Relaxed structures from a DFT study of interstitial Ti in ZnTe (F-43m)

They can include metastable forms and reference structures, such as a clean host or a free molecule. Learned potentials proposed many of the starting structures, and made any amorphous part.

A periodic cell (Te64TiZn64, charge +2, atomic moments summing to 1.6 μB), relaxed in r2SCAN+rVV10:
129
Lattice="-12.1628 0 12.1628 0 12.1628 12.1628 -12.1628 12.1628 0" pbc="T T T"
Zn -0.018 0.021 0.019
Zn -3.025 3.028 0.017
Zn -6.043 6.05 0.029
Zn -9.162 9.161 0.027
Zn -3.025 0.019 3.026
Zn -6.065 3.046 3.044
Zn -0.016 3.027 3.025
Zn -3.044 6.066 3.044
Zn -12.159 9.139 3.043
Zn -9.135 12.165 3.047
Zn -9.119 6.09 3.054
Zn -6.088 9.121 3.055
Te -4.566 4.565 4.568
Te -7.602 7.602 4.565
Te -10.638 10.638 4.565
Te -13.682 13.683 4.563
Zn -6.041 0.036 6.042
Zn -0.029 6.05 6.044
Zn -15.181 9.158 6.047
Zn -3.043 3.046 6.066
Zn -9.118 3.058 6.087
Zn -12.147 6.09 6.085
Zn -6.084 6.09 6.085
Zn -9.12 9.124 6.083
Zn -3.055 9.121 6.088
Zn -12.155 12.168 6.068
Zn -6.086 12.153 6.087
Zn -9.152 15.201 6.053
Te -7.601 4.565 7.602
Te -10.638 7.603 7.602
Te -4.564 7.603 7.603
Te -13.677 10.64 7.6
Te -7.601 10.64 7.602
Te -16.726 13.689 7.604
Te -10.63 13.684 7.602
Te -13.689 16.727 7.601
Zn -12.159 3.045 9.136
Zn -6.087 3.058 9.118
Zn -9.119 6.086 9.12
Zn -3.054 6.09 9.119
Zn -12.15 9.121 9.116
Zn -6.083 9.124 9.12
Zn -15.182 12.186 9.096
Zn -9.116 12.154 9.118
Zn -3.046 12.165 9.136
Zn -12.195 15.174 9.091
Zn -9.166 0.035 9.166
Zn -15.18 6.051 9.16
Zn -18.149 9.226 9.218
Zn -0.028 9.162 9.162
Zn -6.052 15.201 9.153
Zn -9.264 18.157 9.261
Te -10.636 4.563 10.637
Te -13.675 7.601 10.641
Te -7.601 7.603 10.639
Te -10.638 10.64 10.639
Te -4.564 10.638 10.639
Te -19.762 13.687 10.641
Te -13.686 13.68 10.649
Te -7.599 13.684 10.634
Te -16.726 16.727 10.64
Te -13.688 19.764 10.642
Te -16.669 10.681 10.693
Te -10.703 16.646 10.704
Zn -6.084 6.091 12.148
Zn -9.135 3.046 12.16
Zn -12.158 6.068 12.16
Zn -15.177 9.095 12.191
Zn -9.116 9.121 12.15
Zn -3.043 9.139 12.16
Zn -18.268 12.181 12.181
Zn -12.155 12.158 12.155
Zn -6.066 12.167 12.157
Zn -15.211 15.213 12.156
Zn -9.09 15.175 12.195
Zn -12.187 18.27 12.187
Te -13.682 4.562 13.683
Te -16.725 7.6 13.693
Te -10.639 7.602 13.677
Te -19.766 10.639 13.689
Te -7.599 10.639 13.679
Te -13.683 10.651 13.684
Te -22.803 13.683 13.685
Te -16.718 13.678 13.678
Te -10.648 13.681 13.686
Te -4.561 13.683 13.684
Te -19.765 16.731 13.678
Te -13.681 16.716 13.682
Te -7.6 16.727 13.691
Te -16.727 19.766 13.679
Te -10.641 19.764 13.689
Te -13.683 22.804 13.685
Zn -9.159 6.052 15.182
Zn -12.191 9.096 15.177
Zn -6.046 9.158 15.183
Zn -15.212 12.16 15.211
Zn -9.095 12.187 15.181
Zn -18.279 15.172 15.168
Zn -12.156 15.213 15.211
Zn -15.172 18.276 15.173
Te -16.647 16.637 16.648
Te -13.692 7.601 16.726
Te -16.727 10.641 16.728
Te -10.69 10.682 16.669
Te -19.766 13.684 16.736
Te -13.678 13.678 16.719
Te -7.603 13.69 16.727
Te -22.816 16.716 16.714
Te -10.639 16.727 16.727
Te -19.748 19.744 16.745
Te -13.678 19.766 16.728
Te -16.715 22.814 16.717
Zn -18.089 18.13 18.096
Zn -9.219 9.226 18.15
Zn -12.18 12.181 18.267
Zn -15.167 15.172 18.279
Te -13.688 10.64 19.766
Te -16.733 13.684 19.768
Te -10.64 13.688 19.763
Te -13.676 16.729 19.767
Te -19.759 16.785 19.761
Te -16.739 19.744 19.752
Te -22.801 19.755 19.77
Ti -19.76 19.754 19.761
Te -19.763 22.804 19.764
Te -13.683 13.684 22.804
Te -16.713 16.717 22.817
Te -19.769 19.754 22.8
Te -22.815 22.815 22.817

A periodic cell (Te64TiZn64, atomic moments summing to 1.6 μB), relaxed in r2SCAN+rVV10:
129
Lattice="-12.1628 0 12.1628 0 12.1628 12.1628 -12.1628 12.1628 0" pbc="T T T"
Zn -0.009 0.013 0.007
Zn -6.074 6.063 0.015
Zn -9.159 9.14 0.022
Zn -3.035 0.011 3.034
Zn -6.079 3.047 3.039
Zn -0.005 3.041 3.036
Zn -9.121 6.086 3.041
Zn -3.039 6.082 3.044
Zn -12.16 9.123 3.038
Zn -6.085 9.124 3.04
Zn -9.123 12.165 3.045
Te -4.56 4.563 4.563
Te -7.601 7.603 4.562
Te -10.642 10.643 4.561
Te -13.681 13.685 4.563
Zn -15.173 9.139 6.042
Zn -6.054 0.032 6.051
Zn -9.12 3.043 6.083
Zn -3.038 3.049 6.081
Zn -12.159 6.085 6.08
Zn -6.08 6.087 6.081
Zn -9.122 9.127 6.079
Zn -3.039 9.125 6.085
Zn -12.156 12.17 6.08
Te -7.6 4.564 7.601
Te -10.639 7.602 7.601
Te -4.559 7.603 7.603
Te -13.676 10.643 7.596
Te -7.599 10.643 7.602
Te -16.718 13.692 7.601
Te -10.634 13.684 7.598
Te -13.683 16.729 7.601
Zn -9.158 0.032 9.149
Zn -12.162 3.045 9.122
Zn -6.084 3.045 9.12
Zn -15.181 6.056 9.131
Zn -9.121 6.084 9.123
Zn -3.041 6.087 9.123
Zn -12.163 9.123 9.118
Zn -6.079 9.125 9.122
Zn -18.233 9.156 9.118
Zn -15.214 12.151 9.108
Zn -9.119 12.166 9.122
Zn -3.04 12.164 9.126
Zn -12.186 15.18 9.107
Zn -9.187 18.19 9.255
Te -10.64 4.563 10.643
Te -13.677 7.598 10.642
Te -7.599 7.603 10.643
Te -16.734 10.633 10.632
Te -10.637 10.64 10.64
Te -4.56 10.641 10.643
Te -19.767 13.691 10.647
Te -13.697 13.665 10.64
Te -7.593 13.684 10.637
Te -16.724 16.726 10.642
Te -13.682 19.769 10.64
Te -10.688 16.671 10.681
Zn -15.2 3.044 12.166
Zn -9.121 3.05 12.165
Zn -12.156 6.086 12.164
Zn -6.078 6.088 12.162
Zn -15.213 9.113 12.152
Zn -9.118 9.126 12.164
Zn -3.038 9.127 12.162
Zn -18.259 12.152 12.15
Zn -12.165 12.156 12.158
Zn -6.075 12.168 12.163
Zn -15.21 15.199 12.158
Zn -9.105 15.188 12.179
Zn -12.177 18.256 12.178
Te -13.681 4.566 13.683
Te -16.724 7.598 13.688
Te -10.633 7.6 13.686
Te -19.769 10.642 13.687
Te -13.692 10.636 13.676
Te -7.592 10.638 13.685
Te -22.801 13.686 13.685
Te -16.731 13.669 13.67
Te -10.647 13.677 13.683
Te -4.559 13.687 13.683
Te -19.765 16.731 13.683
Te -13.687 16.714 13.681
Te -7.601 16.719 13.692
Te -16.724 19.77 13.684
Te -10.649 19.763 13.693
Te -13.682 22.807 13.684
Zn -12.176 9.11 15.19
Zn -15.209 12.162 15.2
Zn -9.105 12.175 15.195
Zn -18.26 15.187 15.186
Zn -12.161 15.207 15.206
Zn -21.286 18.239 15.214
Zn -15.192 18.257 15.192
Zn -18.237 21.287 15.222
Te -13.68 7.597 16.732
Te -16.725 10.64 16.727
Te -10.673 10.666 16.694
Te -19.769 13.684 16.732
Te -13.684 13.679 16.72
Te -7.598 13.695 16.716
Te -22.808 16.722 16.72
Te -16.691 16.678 16.687
Te -10.639 16.723 16.724
Te -19.761 19.755 16.75
Te -13.668 19.762 16.712
Te -16.716 22.812 16.719
Zn -9.156 9.248 18.211
Zn -18.243 12.166 18.246
Zn -21.291 15.218 18.24
Zn -24.313 18.237 18.244
Zn -18.113 18.197 18.194
Zn -12.171 12.176 18.259
Zn -15.188 15.191 18.261
Te -16.618 19.739 19.721
Te -19.798 22.93 19.735
Te -13.681 10.637 19.772
Te -16.728 13.684 19.772
Te -10.649 13.694 19.766
Te -13.67 16.718 19.764
Te -19.774 16.757 19.763
Te -22.78 19.753 19.77
Ti -19.738 19.802 19.788
Zn -18.243 15.229 21.285
Zn -24.308 21.288 21.291
Te -13.684 13.687 22.805
Te -16.719 16.725 22.809
Te -22.813 22.814 22.813
Te -19.813 19.738 22.893

A periodic cell (Te64TiZn64, charge +1, atomic moments summing to 2.2 μB), relaxed in r2SCAN+rVV10:
129
Lattice="-12.1628 0 12.1628 0 12.1628 12.1628 -12.1628 12.1628 0" pbc="T T T"
Zn -0.012 0.014 0.012
Zn -3.031 3.034 0.01
Zn -6.06 6.061 0.013
Zn -9.147 9.147 0.014
Zn -3.031 0.013 3.03
Zn -6.072 3.045 3.042
Zn -0.011 3.033 3.031
Zn -9.12 6.088 3.048
Zn -3.043 6.073 3.042
Zn -12.16 9.132 3.041
Zn -6.086 9.122 3.048
Zn -9.131 12.162 3.042
Te -4.564 4.564 4.565
Te -7.602 7.602 4.564
Te -10.64 10.639 4.564
Te -13.683 13.683 4.561
Zn -6.057 0.019 6.057
Zn -3.042 3.045 6.072
Zn -9.12 3.051 6.085
Zn -12.155 6.088 6.084
Zn -6.083 6.087 6.083
Zn -0.013 6.061 6.06
Zn -15.19 9.149 6.057
Zn -9.121 9.124 6.082
Zn -3.048 9.122 6.085
Zn -12.16 12.165 6.072
Zn -6.085 12.159 6.084
Zn -9.146 15.195 6.059
Te -7.601 4.564 7.602
Te -10.64 7.602 7.603
Te -4.563 7.602 7.602
Te -13.678 10.642 7.6
Te -7.602 10.64 7.602
Te -16.725 13.689 7.601
Te -10.641 13.679 7.6
Te -13.688 16.725 7.6
Zn -9.148 0.017 9.147
Zn -12.161 3.044 9.13
Zn -6.086 3.051 9.12
Zn -15.192 6.059 9.146
Zn -9.121 6.084 9.121
Zn -3.049 6.088 9.12
Zn -12.158 9.122 9.119
Zn -6.082 9.124 9.121
Zn -0.014 9.147 9.146
Zn -15.186 12.183 9.102
Zn -9.12 12.159 9.119
Zn -3.043 12.162 9.13
Zn -12.182 15.188 9.101
Zn -6.06 15.195 9.145
Zn -18.164 9.213 9.2
Zn -9.208 18.164 9.208
Te -10.64 4.563 10.64
Te -13.679 7.6 10.642
Te -7.602 7.602 10.64
Te -10.64 10.639 10.64
Te -4.563 10.639 10.64
Te -19.766 13.687 10.642
Te -13.684 13.684 10.648
Te -7.599 13.679 10.641
Te -16.726 16.726 10.641
Te -13.687 19.766 10.641
Te -16.682 10.681 10.683
Te -10.682 16.68 10.683
Zn -9.13 3.044 12.16
Zn -12.161 6.075 12.16
Zn -6.084 6.088 12.154
Zn -15.186 9.104 12.181
Zn -9.12 9.122 12.157
Zn -3.042 9.132 12.16
Zn -18.263 12.182 12.179
Zn -12.158 12.161 12.157
Zn -6.072 12.165 12.16
Zn -15.209 15.211 12.16
Zn -9.101 15.188 12.181
Zn -12.18 18.265 12.179
Te -13.683 4.561 13.683
Te -16.725 7.599 13.689
Te -10.642 7.6 13.679
Te -19.766 10.64 13.687
Te -13.683 10.649 13.683
Te -7.6 10.642 13.678
Te -22.805 13.683 13.684
Te -16.72 13.683 13.684
Te -10.648 13.684 13.684
Te -4.561 13.683 13.683
Te -19.766 16.725 13.678
Te -13.682 16.719 13.683
Te -7.6 16.725 13.689
Te -16.725 19.767 13.678
Te -10.641 19.766 13.688
Te -13.683 22.804 13.684
Zn -9.147 6.059 15.191
Zn -12.182 9.105 15.185
Zn -6.057 9.149 15.188
Zn -15.21 12.162 15.209
Zn -9.103 12.184 15.185
Zn -18.266 15.189 15.185
Zn -12.16 15.211 15.209
Zn -15.186 18.267 15.185
Te -13.688 7.6 16.726
Te -16.726 10.64 16.727
Te -10.683 10.681 16.682
Te -19.767 13.679 16.726
Te -13.683 13.683 16.72
Te -7.6 13.689 16.725
Te -22.813 16.717 16.718
Te -16.683 16.682 16.683
Te -10.64 16.726 16.727
Te -19.764 19.765 16.711
Te -13.678 19.767 16.726
Te -16.717 22.813 16.718
Zn -9.201 9.212 18.163
Zn -18.157 18.168 18.155
Zn -12.18 12.182 18.262
Zn -15.186 15.189 18.265
Te -13.687 10.64 19.766
Te -16.726 13.679 19.768
Te -10.642 13.687 19.766
Te -19.764 16.716 19.764
Te -13.678 16.726 19.767
Te -22.814 19.765 19.765
Ti -19.763 19.768 19.762
Te -16.713 19.765 19.764
Te -19.765 22.82 19.765
Te -13.684 13.683 22.805
Te -16.718 16.717 22.813
Te -19.765 19.765 22.815
Te -22.813 22.812 22.813

A periodic cell (Te27TiZn27, charge +3, net moment 1 μB), relaxed in HSE06:
55
Lattice="9.1221 0 -9.1221 0 9.1221 -9.1221 9.1221 9.1221 0" pbc="T T T"
Te 10.632 10.628 -16.734
Te 16.724 16.724 -16.723
Te 13.694 13.67 -16.641
Te 10.655 7.589 -13.677
Te 7.597 10.655 -13.677
Te 13.683 10.702 -13.683
Ti 13.68 13.64 -13.689
Te 10.72 13.671 -13.673
Te 16.648 13.668 -13.694
Te 13.681 16.681 -13.685
Zn 9.114 9.118 -12.224
Zn 6.194 6.238 -12.056
Zn 12.015 12.021 -12.013
Te 10.655 4.558 -10.653
Te 13.678 7.588 -10.655
Te 7.59 13.674 -10.653
Te 13.672 13.669 -10.726
Te 7.672 7.654 -10.571
Te 10.568 10.554 -10.569
Te 16.731 10.633 -10.636
Te 4.566 10.655 -10.648
Te 10.644 16.723 -10.644
Zn 6.122 3.004 -9.105
Zn 9.12 6.01 -9.124
Zn 2.999 6.132 -9.093
Zn 6.018 9.117 -9.13
Zn 12.228 9.119 -9.115
Zn 9.123 12.226 -9.122
Zn 9.121 18.236 -9.125
Te 10.568 7.654 -7.68
Te 7.674 10.554 -7.679
Te 7.591 4.557 -7.591
Te 4.566 7.589 -7.589
Te 13.678 10.654 -7.596
Te 10.653 13.675 -7.593
Zn 12.046 6.248 -6.192
Zn 6.237 12.019 -6.223
Zn 6.128 0.04 -6.124
Zn 9.11 3.004 -6.12
Zn 3.056 3.06 -6.067
Zn 0.031 6.132 -6.124
Zn 6.069 6.07 -6.067
Zn 3 9.11 -6.12
Zn 9.131 9.118 -6.022
Te 4.561 4.559 -4.562
Te 7.59 7.588 -4.569
Te 10.648 10.653 -4.569
Zn 6.067 3.06 -3.055
Zn 3.055 6.07 -3.053
Zn 2.996 0.041 -2.995
Zn 0.019 3.003 -3
Zn 9.094 6.131 -2.997
Zn 6.125 9.106 -2.999
Zn 3.002 3.004 -0.012
Zn 6.126 6.132 -0.027

A periodic cell (Te27TiZn27, charge +2, net moment 2 μB), relaxed in HSE06:
55
Lattice="9.1221 0 -9.1221 0 9.1221 -9.1221 9.1221 9.1221 0" pbc="T T T"
Te 10.633 10.635 -16.732
Te 13.699 13.664 -16.685
Te 16.728 16.725 -16.729
Zn 12.137 9.129 -15.226
Te 10.651 7.592 -13.686
Te 7.593 10.646 -13.678
Te 13.693 10.689 -13.694
Te 10.65 13.674 -13.681
Ti 13.688 13.671 -13.688
Te 16.686 13.663 -13.7
Te 13.685 16.707 -13.687
Zn 9.12 9.118 -12.216
Zn 6.176 6.197 -12.053
Zn 15.229 9.127 -12.136
Zn 12.034 12.077 -12.033
Te 10.652 4.557 -10.653
Te 13.686 7.591 -10.653
Te 13.679 13.673 -10.651
Te 7.659 7.638 -10.591
Te 4.563 10.649 -10.648
Te 10.597 10.57 -10.598
Te 16.73 10.636 -10.635
Te 7.594 13.674 -10.645
Te 10.636 16.724 -10.638
Zn 6.114 3.011 -9.102
Zn 9.123 6.021 -9.122
Zn 3.005 6.119 -9.099
Zn 6.025 9.112 -9.132
Zn 12.219 9.118 -9.12
Zn 9.133 12.205 -9.132
Te 10.592 7.636 -7.662
Te 7.673 10.555 -7.676
Te 7.591 4.56 -7.591
Te 4.559 7.595 -7.589
Te 13.677 10.646 -7.594
Te 10.644 13.674 -7.594
Zn 12.052 6.199 -6.173
Zn 6.236 12.034 -6.231
Zn 6.118 0.026 -6.116
Zn 9.104 3.012 -6.112
Zn 3.05 3.056 -6.072
Zn 0.012 6.114 -6.11
Zn 6.071 6.08 -6.069
Zn 9.134 9.111 -6.028
Te 4.56 4.559 -4.561
Te 7.59 7.595 -4.561
Te 10.647 10.648 -4.565
Zn 3.006 0.024 -3.005
Zn 0.008 3.018 -3.014
Zn 6.073 3.056 -3.048
Zn 3.051 6.08 -3.05
Zn 9.1 6.118 -3.005
Zn 0 0.001 0
Zn 3.015 3.02 -0.005
Zn 6.112 6.114 -0.011

A periodic cell (Te27TiZn27, charge +1, net moment 3 μB), relaxed in HSE06:
55
Lattice="9.1221 0 -9.1221 0 9.1221 -9.1221 9.1221 9.1221 0" pbc="T T T"
Zn 12.154 12.151 -18.238
Te 10.637 10.634 -16.73
Te 13.691 13.682 -16.714
Te 16.725 16.723 -16.726
Zn 12.149 9.13 -15.216
Zn 9.13 12.151 -15.212
Te 10.65 7.588 -13.696
Te 7.594 10.646 -13.691
Te 13.684 10.651 -13.684
Te 10.655 13.682 -13.675
Ti 13.684 13.687 -13.682
Te 16.712 13.681 -13.692
Te 13.682 16.711 -13.685
Zn 9.123 9.122 -12.208
Zn 6.163 6.172 -12.081
Zn 15.22 9.129 -12.148
Zn 12.072 12.079 -12.067
Zn 9.122 15.221 -12.143
Te 10.651 4.542 -10.654
Te 13.695 7.589 -10.651
Te 4.553 10.645 -10.651
Te 13.675 13.681 -10.652
Te 7.648 7.639 -10.597
Te 10.596 10.588 -10.598
Te 16.729 10.634 -10.638
Te 7.597 13.683 -10.649
Te 10.641 16.723 -10.641
Zn 9.122 6.032 -9.122
Zn 3.02 6.098 -9.12
Zn 0.001 9.122 -9.121
Zn 6.037 9.122 -9.122
Zn 12.208 9.122 -9.123
Zn 15.214 12.149 -9.126
Zn 9.123 12.202 -9.122
Zn 6.103 15.22 -9.123
Te 10.595 7.639 -7.651
Te 7.592 4.542 -7.592
Te 4.549 7.589 -7.594
Te 7.646 10.588 -7.649
Te 13.689 10.645 -7.595
Te 10.647 13.682 -7.596
Zn 12.081 6.175 -6.164
Zn 6.177 12.079 -6.175
Zn 6.098 0.004 -6.097
Zn 3.046 3.05 -6.076
Zn 6.077 6.081 -6.075
Zn 9.123 15.22 -6.101
Zn 9.123 9.122 -6.038
Te 4.561 4.556 -4.562
Te 7.594 7.589 -4.551
Te 10.648 10.645 -4.557
Zn 3.024 0.004 -3.026
Zn 6.078 3.051 -3.045
Zn 3.047 6.081 -3.046
Zn 9.117 12.149 -3.031

A periodic cell (Te27TiZn27, net moment 2 μB), relaxed in HSE06:
55
Lattice="9.1221 0 -9.1221 0 9.1221 -9.1221 9.1221 9.1221 0" pbc="T T T"
Zn 12.166 12.166 -18.218
Zn 15.212 15.2 -18.221
Te 10.64 10.634 -16.726
Te 13.692 13.671 -16.678
Te 16.732 16.726 -16.73
Zn 12.166 9.147 -15.2
Zn 9.152 12.168 -15.199
Te 10.655 7.592 -13.704
Te 7.61 10.656 -13.692
Te 13.676 10.695 -13.683
Te 10.694 13.667 -13.672
Ti 13.71 13.722 -13.663
Te 16.816 13.664 -13.733
Te 13.654 16.822 -13.707
Zn 6.093 6.105 -12.168
Zn 9.098 9.09 -12.2
Zn 15.2 9.152 -12.167
Zn 9.148 15.201 -12.16
Zn 12.09 12.097 -12.015
Te 7.591 7.584 -10.652
Te 10.657 4.539 -10.648
Te 13.702 7.588 -10.648
Te 10.582 10.563 -10.606
Te 4.553 10.656 -10.639
Te 16.718 10.652 -10.648
Te 7.602 13.689 -10.645
Te 13.626 13.662 -10.57
Te 10.634 16.725 -10.635
Zn 9.097 6.04 -9.148
Zn 6.042 9.091 -9.146
Zn 12.194 9.11 -9.115
Zn 18.234 9.134 -9.13
Zn 9.114 12.175 -9.123
Zn 15.195 12.155 -9.119
Zn 12.124 15.205 -9.107
Te 10.59 7.611 -7.652
Te 7.628 10.566 -7.655
Te 7.596 4.538 -7.589
Te 4.539 7.589 -7.591
Te 13.683 10.64 -7.601
Te 10.64 13.662 -7.607
Zn 6.102 0.024 -6.104
Zn 3.042 3.044 -6.082
Zn 6.081 6.086 -6.081
Zn 12.122 6.217 -6.125
Zn 9.124 9.112 -6.052
Zn 6.23 12.109 -6.144
Zn 9.144 15.208 -6.122
Te 4.56 4.557 -4.564
Te 10.644 10.639 -4.567
Te 7.595 7.588 -4.543
Zn 3.012 0.025 -3.021
Zn 6.083 3.051 -3.042
Zn 3.044 6.086 -3.042
Zn 9.131 12.147 -3.047

A periodic cell (Te27TiZn27, charge -2, net moment 2 μB), relaxed in HSE06:
55
Lattice="9.1221 0 -9.1221 0 9.1221 -9.1221 9.1221 9.1221 0" pbc="T T T"
Zn 12.286 12.2 -18.13
Te 10.722 10.611 -16.676
Te 13.657 13.832 -16.66
Te 16.767 16.698 -16.721
Zn 6.231 9.199 -15.236
Zn 9.239 12.192 -15.123
Zn 14.988 12.17 -15.144
Te 11.392 13.206 -14.149
Te 16.806 13.59 -13.769
Te 10.706 7.576 -13.718
Te 13.873 16.747 -13.682
Te 7.699 10.657 -13.637
Te 13.624 10.641 -13.505
Zn 6.301 5.99 -12.194
Zn 9.204 9.059 -12.161
Zn 15.178 9.127 -12.176
Zn 3.189 9.195 -12.157
Zn 6.147 12.191 -12.155
Ti 12.068 15.114 -12.121
Zn 11.741 12.523 -11.623
Te 16.768 10.609 -10.662
Te 10.705 4.5 -10.626
Te 7.655 7.59 -10.621
Te 13.732 7.551 -10.617
Te 4.658 10.687 -10.602
Te 7.65 13.69 -10.611
Te 13.941 13.749 -10.563
Te 10.565 10.538 -10.477
Zn 10.247 14.199 -10.513
Te 10.931 16.964 -10.293
Zn 6.213 3.005 -9.086
Zn 9.155 6.021 -9.135
Zn 5.99 8.973 -9.059
Zn 12.255 9.083 -9.101
Zn 6.11 15.111 -9.082
Zn 9.1 0.106 -9.016
Zn 8.938 12.037 -8.932
Te 4.406 7.406 -7.735
Te 10.636 13.665 -7.725
Te 10.576 7.665 -7.65
Te 13.733 10.646 -7.591
Te 7.683 4.535 -7.531
Te 7.382 10.58 -7.513
Zn 6.021 6.12 -6.189
Zn 3.281 9.092 -6.085
Zn 8.983 9.128 -6.094
Zn 12.124 12.195 -6.138
Zn 9.21 15.146 -6.122
Zn 11.382 6.717 -5.424
Te 4.581 4.531 -4.582
Te 10.672 10.579 -4.602
Te 7.514 7.566 -4.53
Zn 9.854 7.227 -3.579
Zn 0.069 3.016 -3.058
Zn 3.064 6.07 -3.033

A periodic cell (Te27TiZn27, charge +4), relaxed in HSE06:
55
Lattice="9.1221 0 -9.1221 0 9.1221 -9.1221 9.1221 9.1221 0" pbc="T T T"
Te 10.712 10.633 -16.713
Te 13.702 13.654 -16.737
Te 16.722 16.642 -16.727
Zn 12.159 9.078 -15.155
Te 10.654 7.575 -13.67
Te 13.704 10.622 -13.706
Te 10.658 13.69 -13.668
Te 16.735 13.656 -13.705
Te 13.67 16.704 -13.67
Te 7.614 10.634 -13.61
Zn 9.156 3.077 -12.163
Zn 6.295 6.101 -12.161
Zn 9.171 9.078 -12.163
Zn 12.166 11.969 -12.159
Ti 12.162 15.198 -12.164
Te 10.648 4.554 -10.652
Te 13.668 7.573 -10.66
Te 16.711 10.63 -10.719
Te 13.668 13.691 -10.659
Te 10.656 16.704 -10.657
Te 7.625 7.632 -10.603
Te 10.621 10.622 -10.62
Te 4.596 10.658 -10.605
Te 7.59 13.654 -10.621
Zn 12.159 3.079 -9.155
Zn 9.164 6.072 -9.162
Zn 12.166 9.075 -9.171
Zn 6.106 9.148 -9.096
Zn 9.119 12.159 -9.114
Zn 8.912 0.213 -8.913
Zn 6.273 2.851 -8.933
Zn 3.044 6.101 -8.909
Te 7.602 4.621 -7.602
Te 4.599 7.631 -7.577
Te 10.606 7.628 -7.625
Te 13.612 10.63 -7.616
Te 7.604 10.661 -7.598
Te 10.623 13.656 -7.589
Zn 6.294 0.214 -6.291
Zn 8.939 2.858 -6.264
Zn 12.167 6.101 -6.29
Zn 9.103 9.144 -6.101
Zn 6.086 12.16 -6.086
Zn 3.045 3.077 -6.048
Zn 0.04 6.08 -6.041
Zn 6.043 6.072 -6.041
Te 4.554 4.554 -4.554
Te 7.581 7.627 -4.599
Te 10.611 10.655 -4.595
Zn 3.045 0.226 -3.038
Zn 6.049 3.079 -3.041
Zn 3.04 6.064 -3.043
Zn 8.916 6.1 -3.037
Zn 6.033 9.075 -3.042
Zn 6.04 6.078 -0.042

A periodic cell (Te27TiZn27, charge -4, net moment 2 μB), relaxed in HSE06:
55
Lattice="9.1221 0 -9.1221 0 9.1221 -9.1221 9.1221 9.1221 0" pbc="T T T"
Te 13.629 13.707 -16.77
Te 10.686 10.619 -16.731
Te 16.67 16.725 -16.669
Zn 9.214 12.203 -15.17
Zn 15.056 12.29 -15.049
Te 14.117 16.17 -14.188
Te 11.31 13.214 -14.11
Te 10.689 7.564 -13.762
Te 13.622 10.565 -13.653
Te 7.649 10.672 -13.676
Te 16.758 13.707 -13.602
Zn 9.187 9.075 -12.236
Zn 6.166 12.209 -12.107
Ti 12.133 15.207 -12.13
Zn 5.55 6.67 -11.612
Zn 11.49 12.711 -11.519
Te 14.094 13.204 -11.245
Te 4.579 10.578 -10.764
Te 10.699 4.448 -10.706
Te 13.753 7.565 -10.658
Te 16.735 10.645 -10.683
Te 7.712 13.773 -10.683
Te 7.711 7.638 -10.601
Te 10.536 10.544 -10.531
Zn 3.913 7.969 -10.437
Te 10.438 16.99 -10.394
Zn 10.409 14.39 -10.214
Zn 6.077 3.095 -9.162
Zn 9.207 5.988 -9.202
Zn 12.242 9.091 -9.154
Zn 6.148 9.194 -9.063
Zn 3.198 12.098 -9.144
Zn 6.112 15.08 -9.093
Zn 8.975 12.125 -9.013
Zn 8.889 0.187 -8.902
Te 4.516 7.479 -7.763
Te 10.575 7.662 -7.705
Te 7.662 4.53 -7.627
Te 13.688 10.68 -7.622
Te 10.631 13.685 -7.614
Te 7.453 10.744 -7.482
Zn 6.123 6.129 -6.187
Zn 3.208 9.074 -6.156
Zn 9.079 9.266 -6.148
Zn 12.101 12.133 -6.073
Zn 9.073 15.103 -6.071
Zn 6.003 0.077 -5.984
Zn 11.537 6.729 -5.51
Te 4.609 4.559 -4.607
Te 7.616 7.6 -4.596
Te 10.793 10.473 -4.515
Zn 10.129 7.678 -3.837
Zn 9.182 12.08 -3.237
Zn 6.089 9.137 -3.137
Zn 3.058 6.083 -3.043

A periodic cell (Te27TiZn27, charge -3, net moment 1 μB), relaxed in HSE06:
55
Lattice="9.1221 0 -9.1221 0 9.1221 -9.1221 9.1221 9.1221 0" pbc="T T T"
Zn 15.208 15.153 -18.139
Te 10.717 10.594 -16.685
Te 13.609 13.77 -16.717
Te 16.799 16.706 -16.706
Zn 6.272 9.197 -15.193
Zn 15.002 12.161 -15.19
Zn 9.315 12.216 -15.114
Te 11.415 13.295 -14.093
Te 16.851 13.558 -13.821
Te 10.729 7.576 -13.713
Te 14.012 16.645 -13.695
Te 7.739 10.692 -13.612
Te 13.614 10.675 -13.542
Zn 6.392 5.941 -12.201
Zn 9.23 9.069 -12.158
Zn 15.167 9.218 -12.153
Zn 6.051 12.051 -12.091
Ti 11.965 15.194 -12.077
Zn 11.561 12.702 -11.434
Zn 9.859 14.398 -10.953
Te 4.462 10.451 -10.776
Te 10.732 4.51 -10.607
Te 7.698 7.583 -10.618
Te 13.762 7.584 -10.609
Te 16.764 10.668 -10.624
Te 13.93 13.803 -10.599
Te 10.604 10.531 -10.463
Te 7.502 13.546 -10.479
Te 11.056 16.811 -9.994
Zn 9.142 0.043 -9.116
Zn 6.176 3.082 -9.058
Zn 9.204 6.05 -9.102
Zn 5.938 8.976 -9.136
Zn 12.313 9.127 -9.073
Zn 3.213 12.069 -9.093
Zn 9.054 12.071 -8.888
Te 4.504 7.377 -7.669
Te 10.749 13.679 -7.731
Te 10.618 7.721 -7.623
Te 7.363 10.595 -7.608
Te 7.726 4.561 -7.506
Te 13.766 10.673 -7.528
Zn 0.157 5.997 -6.154
Zn 8.999 9.258 -6.153
Zn 3.013 3.131 -6.078
Zn 6.111 6.133 -6.099
Zn 3.304 9.088 -6.105
Zn 11.521 6.833 -5.41
Te 7.53 7.734 -4.573
Te 10.649 10.638 -4.608
Te 4.636 4.538 -4.524
Zn 9.74 6.974 -3.629
Zn 11.882 8.785 -3.217
Zn 0.071 3.051 -3.038
Zn 3.088 6.084 -3.017
